Computed properties of GaBSi4Sb2 (I-4)

GaBSi4Sb2 was derived from BSi2P (I-42d) by replacing 50% of the B by Ga in an ordered pattern, then replacing P by Sb.

Structure relaxed by r2SCAN in the program VASP. Also run on that structure: LAK (VASP) and TASK (VASP). Relaxed separately: the machine-learned potential PET-MAD-S 1.6.

Computing times, on virtual CPUs of a shared Intel Xeon server
Method | k-points | One run
r2SCAN (VASP) | 10×10×10 | 4.6 min on 6 CPUs
LAK (VASP) | 10×10×10 | 8.7 min on 4 CPUs
TASK (VASP) | 10×10×10 | 7.2 min on 2 CPUs
PET-MAD-S 1.6 | n/a | under 1 s on 1 CPU
One run is the wall time to compute the 8-atom cell from scratch, at fixed geometry with those k-points, plus any analysis of its bands, orbitals and charges, which differs between methods.

Spin-orbit coupling is left out of the properties listed below, though the crystal holds Sb. TASK is a meta-GGA for band gaps, whose exchange depends strongly on the kinetic energy density, with LDA correlation. The density of states is a broadened average over interpolated bands, and can be 20% or more from the value at the Fermi level itself.

The crystal is tetragonal (I-4). Its primitive cell in POSCAR format:
GaBSi4Sb2
1.0
-2.7767 2.7767 5.5262
2.7767 -2.7767 5.5262
2.7767 2.7767 -5.5262
Ga B Si Sb
1 1 4 2
Direct
0.75 0.25 0.5
0 0 0
0.6966 0.6657 0.5922
0.3343 0.9265 0.0309
0.0735 0.1044 0.4078
0.8956 0.3034 0.9691
0.25 0.75 0.5
0.5 0.5 0

At 0 K, PET-MAD-S 1.6 finds no imaginary vibration in a supercell of 64 atoms. In r2SCAN it is unstable against its elements.

Property | Method and value
Band gap (eV) | r2SCAN gives 0.00, LAK gives 0.26, TASK gives 0.14
Formation energy (eV/atom) | r2SCAN gives 0.136, PET-MAD-S 1.6 gives 0.127
Volume per atom (Å³) | r2SCAN gives 21.30, PET-MAD-S 1.6 gives 21.21
Bulk modulus (GPa) | PET-MAD-S 1.6 gives 80
Density of states at E_F (states/eV per atom) | r2SCAN gives 0.03

It has no band gap in r2SCAN.